Relaxed structures: AuCu5Sn6

In AuCu5Sn6, every Cu atom was replaced by Co, Pd or Ag. Each began in the structure of AuCu5Sn6, and the atoms and the lattice relaxed within its symmetry.

AuCu5Sn6 (P-3m1), relaxed in LDA (VASP):
{"group": "P-3m1", "cell": {"a": 4.114, "c": 15.149}, "sites": [["Au", "1a", 0, 0, 0], ["Cu", "1b", 0, 0, 0.5], ["Cu", "2c", 0, 0, 0.1753], ["Cu", "2c", 0, 0, 0.3373], ["Sn", "2d", "1/3", "2/3", 0.0962], ["Sn", "2d", "1/3", "2/3", 0.4179], ["Sn", "2d", "1/3", "2/3", 0.7434]]}

AuCo5Sn6 (P-3m1), spin-polarized, relaxed in PBEsol (GPAW):
{"group": "P-3m1", "cell": {"a": 3.994, "c": 15.109}, "sites": [["Au", "1a", 0, 0, 0], ["Co", "1b", 0, 0, 0.5], ["Co", "2c", 0, 0, 0.1788], ["Co", "2c", 0, 0, 0.3393], ["Sn", "2d", "1/3", "2/3", 0.1059], ["Sn", "2d", "1/3", "2/3", 0.4193], ["Sn", "2d", "1/3", "2/3", 0.7406]]}

AuCo5Sn6 (P-3m1), spin-polarized, relaxed in LDA (VASP) (doubtful):
{"group": "P-3m1", "cell": {"a": 3.905, "c": 15.324}, "sites": [["Au", "1a", 0, 0, 0], ["Co", "1b", 0, 0, 0.5], ["Co", "2c", 0, 0, 0.1765], ["Co", "2c", 0, 0, 0.3376], ["Sn", "2d", "1/3", "2/3", 0.1049], ["Sn", "2d", "1/3", "2/3", 0.4196], ["Sn", "2d", "1/3", "2/3", 0.7407]]}

AuPd5Sn6 (P-3m1), relaxed in PBEsol (GPAW):
{"group": "P-3m1", "cell": {"a": 4.085, "c": 16.72}, "sites": [["Au", "1a", 0, 0, 0], ["Pd", "1b", 0, 0, 0.5], ["Pd", "2c", 0, 0, 0.1719], ["Pd", "2c", 0, 0, 0.3367], ["Sn", "2d", "1/3", "2/3", 0.0911], ["Sn", "2d", "1/3", "2/3", 0.4178], ["Sn", "2d", "1/3", "2/3", 0.7461]]}

AuPd5Sn6 (P-3m1), relaxed in LDA (VASP):
{"group": "P-3m1", "cell": {"a": 4.056, "c": 16.576}, "sites": [["Au", "1a", 0, 0, 0], ["Pd", "1b", 0, 0, 0.5], ["Pd", "2c", 0, 0, 0.1718], ["Pd", "2c", 0, 0, 0.3367], ["Sn", "2d", "1/3", "2/3", 0.0911], ["Sn", "2d", "1/3", "2/3", 0.4178], ["Sn", "2d", "1/3", "2/3", 0.7462]]}

AuAg5Sn6 (P-3m1), unstable to distortion according to a learned potential, relaxed in PBEsol (GPAW):
{"group": "P-3m1", "cell": {"a": 4.329, "c": 16.566}, "sites": [["Ag", "1b", 0, 0, 0.5], ["Ag", "2c", 0, 0, 0.1678], ["Ag", "2c", 0, 0, 0.3337], ["Au", "1a", 0, 0, 0], ["Sn", "2d", "1/3", "2/3", 0.0811], ["Sn", "2d", "1/3", "2/3", 0.4166], ["Sn", "2d", "1/3", "2/3", 0.7489]]}

AuAg5Sn6 (P-3m1), unstable to distortion according to a learned potential, relaxed in LDA (VASP):
{"group": "P-3m1", "cell": {"a": 4.291, "c": 16.396}, "sites": [["Ag", "1b", 0, 0, 0.5], ["Ag", "2c", 0, 0, 0.1679], ["Ag", "2c", 0, 0, 0.3338], ["Au", "1a", 0, 0, 0], ["Sn", "2d", "1/3", "2/3", 0.0816], ["Sn", "2d", "1/3", "2/3", 0.4166], ["Sn", "2d", "1/3", "2/3", 0.7488]]}

AuAg5Sn6 (P-3m1), held on the lattice of AuCu5Sn6, relaxed in r2SCAN (VASP):
{"group": "P-3m1", "cell": {"a": 4.173, "c": 15.401}, "sites": [["Ag", "1b", 0, 0, 0.5], ["Ag", "2c", 0, 0, 0.1683], ["Ag", "2c", 0, 0, 0.334], ["Au", "1a", 0, 0, 0], ["Sn", "2d", "1/3", "2/3", 0.0831], ["Sn", "2d", "1/3", "2/3", 0.4171], ["Sn", "2d", "1/3", "2/3", 0.7484]]}

AuAg5Sn6 (P-3m1), held on the lattice of AuCu5Sn6, relaxed in PBEsol (GPAW):
{"group": "P-3m1", "cell": {"a": 4.144, "c": 15.307}, "sites": [["Ag", "1b", 0, 0, 0.5], ["Ag", "2c", 0, 0, 0.1686], ["Ag", "2c", 0, 0, 0.3342], ["Au", "1a", 0, 0, 0], ["Sn", "2d", "1/3", "2/3", 0.084], ["Sn", "2d", "1/3", "2/3", 0.4171], ["Sn", "2d", "1/3", "2/3", 0.7483]]}

AuAg5Sn6 (P-3m1), held on the lattice of AuCu5Sn6, relaxed in LDA (VASP):
{"group": "P-3m1", "cell": {"a": 4.115, "c": 15.149}, "sites": [["Ag", "1b", 0, 0, 0.5], ["Ag", "2c", 0, 0, 0.1685], ["Ag", "2c", 0, 0, 0.3341], ["Au", "1a", 0, 0, 0], ["Sn", "2d", "1/3", "2/3", 0.0842], ["Sn", "2d", "1/3", "2/3", 0.4172], ["Sn", "2d", "1/3", "2/3", 0.7483]]}
